Crystal record: Pb2Hg2STe3 (P3m1)

This crystal was built from Cd2Hg2STe3 (P3m1; itself made from CdTe by substitution) by replacing Cd by Pb.

Structure relaxed by r2SCAN in our DFT code. Relaxed separately: the hybrid HSE06 (our DFT code), PBEsol (our DFT code) and the machine-learned potential MACE-MPA-0+D3(BJ).

Computing times, on virtual CPUs of a shared AMD EPYC server
Method | k-points | One run
r2SCAN (our DFT code) | 6×6×2 | 58 s on 1 CPU
r2SCAN (VASP) | 6×6×2 | not given
PBEsol (our DFT code) | 6×6×2 | 30 s on 1 CPU
LAK (VASP) | 6×6×2 | not given
TM (VASP) | 6×6×2 | not given
TPSSh (VASP) | 4×4×1 | not given
HSE06 (our DFT code) | 4×4×1 | 92 s on 1 CPU
MACE-MPA-0+D3(BJ) | n/a | under 1 s on 1 CPU
One run is the wall time to compute the 8-atom cell from scratch, at fixed geometry with those k-points, plus any analysis of its bands, orbitals and charges, which differs between methods. Semilocal runs correct the energies, forces and stresses of TPSSh (VASP) and HSE06 (our DFT code) for a coarse k-mesh, and a single run's time leaves them out.

A machine-learned potential finds that this structure, once disturbed, distorts and gains at least 60 meV per atom. Spin-orbit coupling is left out of the properties listed below, though the crystal holds Hg, Pb and Te. The formation energy's elemental references include the S8 molecule. The HSE06 k-mesh is coarse, which can put its gap about 0.1 eV off.

Property | r2SCAN | HSE06 | PBEsol | MACE-MPA-0+D3(BJ)
Band gap (eV) | 0.06 | 0.36 | 0.00 | n/a
Formation energy (eV/atom) | −0.216 | −0.228 | −0.113 | −0.108
Volume per atom (Å³) | 37.53 | 37.58 | 36.18 | 37.32
Harmonic-mean electron mass (m_e) | n/a | 0.176 | n/a | n/a
Harmonic-mean hole mass (m_e) | n/a | 0.46 | n/a | n/a
Highest TO phonon at Γ (cm⁻¹) | n/a | n/a | 162 | 179

At 0 K, r2SCAN finds a vibration that is very soft or unstable.

The crystal is trigonal (P3m1). Its primitive cell in extended XYZ format, in Å:
8
Lattice="2.2406 -3.8808 0 2.2406 3.8808 0 0 0 17.2629" pbc="T T T"
S 0 0 16.752
Pb 2.241 -1.294 8.522
Pb 0 0 13.59
Te 2.241 -1.294 3.004
Te 0 0 6.91
Te 2.241 -1.294 11.945
Hg 2.241 -1.294 0.033
Hg 0 0 3.98